Relaxed structures: HfPtSe4

In HfPtSe4 at 4 GPa, every Pt atom was replaced by V, Sn or Re. Each began in the structure of HfPtSe4, and the atoms and the lattice relaxed at 4 GPa within its symmetry.

HfVSe4 (P2/m), at 4 GPa, spin-polarized, relaxed in PBE+D3(BJ) (VASP):
{"group": "P2/m", "cell": {"a": 5.721, "b": 3.458, "c": 6.016, "beta": 90.05}, "sites": [["Hf", "1f", 0, 0.5, 0.5], ["Se", "2m", 0.2843, 0, 0.6797], ["Se", "2n", 0.2705, 0.5, 0.152], ["V", "1a", 0, 0, 0]]}

HfSnSe4 (P2/m), at 4 GPa, relaxed in PBE+D3(BJ) (VASP):
{"group": "P2/m", "cell": {"a": 5.72, "b": 3.694, "c": 6.544, "beta": 91.48}, "sites": [["Hf", "1f", 0, 0.5, 0.5], ["Se", "2m", 0.2786, 0, 0.6622], ["Se", "2n", 0.2766, 0.5, 0.1774], ["Sn", "1a", 0, 0, 0]]}

HfReSe4 (P2/m), at 4 GPa, relaxed in PBE+D3(BJ) (VASP):
{"group": "P2/m", "cell": {"a": 5.839, "b": 3.401, "c": 5.89, "beta": 90.67}, "sites": [["Hf", "1e", 0.5, 0.5, 0], ["Re", "1a", 0, 0, 0], ["Se", "2m", 0.3242, 0, 0.7107], ["Se", "2n", 0.1572, 0.5, 0.2787]]}
